Relaxed structures: GaSi3C3N

One point defect at a time was put into GaSi3C3N: C vacancy (site 3 of 3); Ga vacancy. The perfect cell has 32 atoms. Its lattice was held, and the atoms relaxed.

GaSi3C3N (Pm), relaxed in r2SCAN:
{"group": "Pm", "cell": {"a": 5.072, "b": 3.092, "c": 5.364, "beta": 90.24}, "sites": [["C", "1a", 0.1375, 0, 0.3477], ["C", "1a", 0.6048, 0, 0.9936], ["C", "1b", 0.6367, 0.5, 0.4987], ["Ga", "1a", 0.0004, 0, 0.9997], ["N", "1b", 0.1422, 0.5, 0.8094], ["Si", "1a", 0.5072, 0, 0.3321], ["Si", "1b", 0.0112, 0.5, 0.4983], ["Si", "1b", 0.4999, 0.5, 0.8258]]}

A neutral C vacancy (site 3 of 3) in GaSi3C3N (Pm), 32-atom cell, relaxed in r2SCAN:
31
Lattice="-5.049 0 -5.3646 5.0953 0 -5.3641 5.0722 -6.1845 0.0003" pbc="T T T"
Si 2.579 -3.08 -8.929
C 0.697 -0.019 -8.865
C 3.27 -4.638 -8.064
Si 5.175 -4.638 -8.06
C 3.236 -1.451 -8.077
Si 0.063 -1.564 -8.046
N 5.925 -4.638 -6.429
N 0.747 -1.541 -6.379
N 0.83 -4.638 -6.274
Si 2.61 -4.638 -6.316
Si 7.818 -4.638 -6.301
Si -2.512 -1.57 -6.325
Si 2.56 -1.523 -6.325
C 3.129 -3.077 -5.474
C -1.943 -0.015 -5.475
Ga 5.136 -6.158 -5.362
C -1.982 -3.07 -5.37
Ga 0.022 -3.069 -5.351
Ga 5.136 -3.119 -5.362
C 3.09 -0.022 -5.37
Ga 5.094 -0.023 -5.351
Si 2.521 -6.076 -3.708
Si 2.521 -3.201 -3.708
Si 2.556 -0.012 -3.564
C 5.73 -6.146 -3.452
C 0.674 -3.074 -3.5
C 5.73 -3.131 -3.452
C 3.213 -1.642 -2.713
Si 0.04 -1.529 -2.682
Si 5.068 -4.638 -2.481
N 0.724 -1.551 -1.015

A neutral C vacancy (site 3 of 3) in GaSi3C3N (Pm), 32-atom cell, relaxed in PBEsol:
31
Lattice="-5.0506 0 -5.3641 5.0955 0 -5.3622 5.0731 -6.1861 0.0009" pbc="T T T"
Si 2.576 -3.082 -8.927
C 0.7 -0.018 -8.862
C 3.269 -4.64 -8.064
Si 5.172 -4.64 -8.058
C 3.235 -1.451 -8.077
Si 0.062 -1.563 -8.045
N 5.926 -4.64 -6.424
N 0.745 -1.542 -6.374
N 0.824 -4.64 -6.27
Si 2.61 -4.64 -6.314
Si 7.822 -4.64 -6.314
Si -2.511 -1.569 -6.324
Si 2.562 -1.524 -6.323
C 3.133 -3.079 -5.471
C -1.94 -0.014 -5.472
Ga 5.137 -6.158 -5.361
C -1.982 -3.073 -5.371
Ga 5.137 -3.121 -5.361
C 3.091 -0.02 -5.37
Ga 0.02 -3.071 -5.349
Ga 5.093 -0.022 -5.348
Si 2.53 -6.076 -3.7
Si 2.53 -3.203 -3.7
Si 2.554 -0.011 -3.564
C 5.726 -6.144 -3.451
C 0.678 -3.075 -3.499
C 5.726 -3.135 -3.451
C 3.213 -1.642 -2.714
Si 0.039 -1.53 -2.681
Si 5.052 -4.64 -2.482
N 0.723 -1.551 -1.01

A neutral Ga vacancy in GaSi3C3N (Pm), 32-atom cell, spin-polarized, relaxed in r2SCAN:
31
Lattice="-5.049 0 -5.3646 5.0953 0 -5.3641 5.0722 -6.1845 0.0003" pbc="T T T"
Si 2.614 -3.092 -8.952
C 0.794 0 -8.702
C 3.273 -4.634 -8.052
Si 5.153 -4.609 -8.05
Si 0.081 -1.575 -8.05
C 3.276 -1.55 -8.054
N 0.791 -4.549 -6.452
N 5.812 -4.625 -6.386
N 0.74 -1.56 -6.386
Si 2.535 -4.64 -6.3
Si 7.628 -4.615 -6.308
Si 2.556 -1.569 -6.308
Si -2.537 -1.544 -6.301
Ga 0.021 -3.155 -5.375
C -1.975 -3.09 -5.396
C 3.097 -3.095 -5.396
Ga 5.093 -3.029 -5.375
C -1.99 0 -5.399
Ga 0.029 0 -5.374
C 2.924 0 -5.39
Si 2.591 -3.093 -3.588
Si -2.466 0 -3.585
Si 2.613 0 -3.561
C 0.719 -3.093 -3.517
C 5.791 -3.091 -3.517
C 0.727 0 -3.508
Si 5.149 -4.653 -2.677
C 3.253 -4.634 -2.69
C 3.25 -1.551 -2.687
Si 0.077 -1.531 -2.677
N 0.768 -1.636 -1.088

A neutral Ga vacancy in GaSi3C3N (Pm), 32-atom cell, spin-polarized, relaxed in PBEsol (doubtful):
31
Lattice="-5.0506 0 -5.3641 5.0955 0 -5.3622 5.0731 -6.1861 0.0009" pbc="T T T"
Si 2.613 -3.094 -8.952
C 0.794 0 -8.702
Si 5.151 -4.605 -8.058
Si 0.078 -1.581 -8.059
C 3.28 -1.55 -8.052
C 3.273 -4.632 -8.043
N 0.784 -4.557 -6.44
N 5.811 -4.628 -6.391
N 0.738 -1.558 -6.391
Si 2.523 -4.639 -6.292
Si 7.628 -4.609 -6.308
Si 2.555 -1.577 -6.309
Si -2.55 -1.547 -6.293
Ga 0.022 -3.165 -5.38
C -1.972 -3.089 -5.394
C 3.101 -3.098 -5.393
Ga 5.095 -3.022 -5.379
C -1.985 0 -5.4
Ga 0.03 0 -5.379
C 2.893 0 -5.376
Si 2.591 -3.092 -3.589
Si -2.462 0 -3.585
C 0.717 -3.091 -3.531
C 5.79 -3.095 -3.53
C 0.732 0 -3.509
Si 2.624 0 -3.541
C 3.258 -4.636 -2.689
Si 5.161 -4.641 -2.669
C 3.25 -1.554 -2.679
Si 0.088 -1.545 -2.67
N 0.761 -1.629 -1.077
